Relaxed structures: PdCu

In PdCu, one Cu atom in 16 was replaced by Na, Ta or Re. All runs used one cell of 32 atoms, in which the atoms and the lattice relaxed.

Na substituting for Cu in PdCu (Pm-3m), 1 in 16, relaxed in r2SCAN:
{"group": "Fm-3m", "cell": {"a": 11.97}, "sites": [["Cu", "4b", 0, 0, 0.5], ["Cu", "8c", 0.25, 0.25, 0.25], ["Cu", "24d", 0, 0.25, 0.25], ["Cu", "24e", 0, 0, 0.2501], ["Na", "4a", 0, 0, 0], ["Pd", "32f", 0.1245, 0.1245, 0.3755], ["Pd", "32f", 0.1282, 0.1282, 0.1282]]}

Na substituting for Cu in PdCu (Pm-3m), 1 in 16, relaxed in PBEsol:
{"group": "Fm-3m", "cell": {"a": 11.898}, "sites": [["Cu", "4b", 0, 0, 0.5], ["Cu", "8c", 0.25, 0.25, 0.25], ["Cu", "24d", 0, 0.25, 0.25], ["Cu", "24e", 0, 0, 0.2499], ["Na", "4a", 0, 0, 0], ["Pd", "32f", 0.1245, 0.1245, 0.3755], ["Pd", "32f", 0.1282, 0.1282, 0.1282]]}

Na substituting for Cu in PdCu (Pm-3m), 1 in 16, relaxed in HSEsol:
{"group": "Fm-3m", "cell": {"a": 11.904}, "sites": [["Cu", "4b", 0, 0, 0.5], ["Cu", "8c", 0.25, 0.25, 0.25], ["Cu", "24d", 0, 0.25, 0.25], ["Cu", "24e", 0, 0, 0.2505], ["Na", "4a", 0, 0, 0], ["Pd", "32f", 0.1246, 0.1246, 0.3754], ["Pd", "32f", 0.128, 0.128, 0.128]]}

Na substituting for Cu in PdCu (Pm-3m), 1 in 16, relaxed in HSE06:
{"group": "Fm-3m", "cell": {"a": 12.058}, "sites": [["Cu", "4b", 0, 0, 0.5], ["Cu", "8c", 0.25, 0.25, 0.25], ["Cu", "24d", 0, 0.25, 0.25], ["Cu", "24e", 0, 0, 0.2506], ["Na", "4a", 0, 0, 0], ["Pd", "32f", 0.1246, 0.1246, 0.3754], ["Pd", "32f", 0.1281, 0.1281, 0.1281]]}

Ta substituting for Cu in PdCu (Pm-3m), 1 in 16, relaxed in r2SCAN:
{"group": "Fm-3m", "cell": {"a": 11.97}, "sites": [["Cu", "4b", 0, 0, 0.5], ["Cu", "8c", 0.25, 0.25, 0.25], ["Cu", "24d", 0, 0.25, 0.25], ["Cu", "24e", 0, 0, 0.2516], ["Pd", "32f", 0.1253, 0.1253, 0.1253], ["Pd", "32f", 0.1253, 0.1253, 0.3747], ["Ta", "4a", 0, 0, 0]]}

Ta substituting for Cu in PdCu (Pm-3m), 1 in 16, relaxed in PBEsol:
{"group": "Fm-3m", "cell": {"a": 11.9}, "sites": [["Cu", "4b", 0, 0, 0.5], ["Cu", "8c", 0.25, 0.25, 0.25], ["Cu", "24d", 0, 0.25, 0.25], ["Cu", "24e", 0, 0, 0.2511], ["Pd", "32f", 0.1252, 0.1252, 0.3748], ["Pd", "32f", 0.1257, 0.1257, 0.1257], ["Ta", "4a", 0, 0, 0]]}

Ta substituting for Cu in PdCu (Pm-3m), 1 in 16, relaxed in HSEsol:
{"group": "Fm-3m", "cell": {"a": 11.899}, "sites": [["Cu", "4b", 0, 0, 0.5], ["Cu", "8c", 0.25, 0.25, 0.25], ["Cu", "24d", 0, 0.25, 0.25], ["Cu", "24e", 0, 0, 0.2527], ["Pd", "32f", 0.1245, 0.1245, 0.1245], ["Pd", "32f", 0.1256, 0.1256, 0.3744], ["Ta", "4a", 0, 0, 0]]}

Ta substituting for Cu in PdCu (Pm-3m), 1 in 16, relaxed in HSE06:
{"group": "Fm-3m", "cell": {"a": 12.045}, "sites": [["Cu", "4b", 0, 0, 0.5], ["Cu", "8c", 0.25, 0.25, 0.25], ["Cu", "24d", 0, 0.25, 0.25], ["Cu", "24e", 0, 0, 0.253], ["Pd", "32f", 0.1239, 0.1239, 0.1239], ["Pd", "32f", 0.1257, 0.1257, 0.3743], ["Ta", "4a", 0, 0, 0]]}

Re substituting for Cu in PdCu (Pm-3m), 1 in 16, relaxed in r2SCAN:
{"group": "Fm-3m", "cell": {"a": 11.948}, "sites": [["Cu", "4b", 0, 0, 0.5], ["Cu", "8c", 0.25, 0.25, 0.25], ["Cu", "24d", 0, 0.25, 0.25], ["Cu", "24e", 0, 0, 0.2502], ["Pd", "32f", 0.1251, 0.1251, 0.1251], ["Pd", "32f", 0.1253, 0.1253, 0.3747], ["Re", "4a", 0, 0, 0]]}

Re substituting for Cu in PdCu (Pm-3m), 1 in 16, relaxed in PBEsol:
{"group": "Fm-3m", "cell": {"a": 11.878}, "sites": [["Cu", "4b", 0, 0, 0.5], ["Cu", "8c", 0.25, 0.25, 0.25], ["Cu", "24d", 0, 0.25, 0.25], ["Cu", "24e", 0, 0, 0.2497], ["Pd", "32f", 0.1252, 0.1252, 0.3748], ["Pd", "32f", 0.1254, 0.1254, 0.1254], ["Re", "4a", 0, 0, 0]]}

Re substituting for Cu in PdCu (Pm-3m), 1 in 16, relaxed in HSEsol:
{"group": "Fm-3m", "cell": {"a": 11.873}, "sites": [["Cu", "4b", 0, 0, 0.5], ["Cu", "8c", 0.25, 0.25, 0.25], ["Cu", "24d", 0, 0.25, 0.25], ["Cu", "24e", 0, 0, 0.2517], ["Pd", "32f", 0.124, 0.124, 0.124], ["Pd", "32f", 0.1258, 0.1258, 0.3742], ["Re", "4a", 0, 0, 0]]}

Re substituting for Cu in PdCu (Pm-3m), 1 in 16, relaxed in HSE06:
{"group": "Fm-3m", "cell": {"a": 12.018}, "sites": [["Cu", "4b", 0, 0, 0.5], ["Cu", "8c", 0.25, 0.25, 0.25], ["Cu", "24d", 0, 0.25, 0.25], ["Cu", "24e", 0, 0, 0.252], ["Pd", "32f", 0.1235, 0.1235, 0.1235], ["Pd", "32f", 0.1259, 0.1259, 0.3741], ["Re", "4a", 0, 0, 0]]}
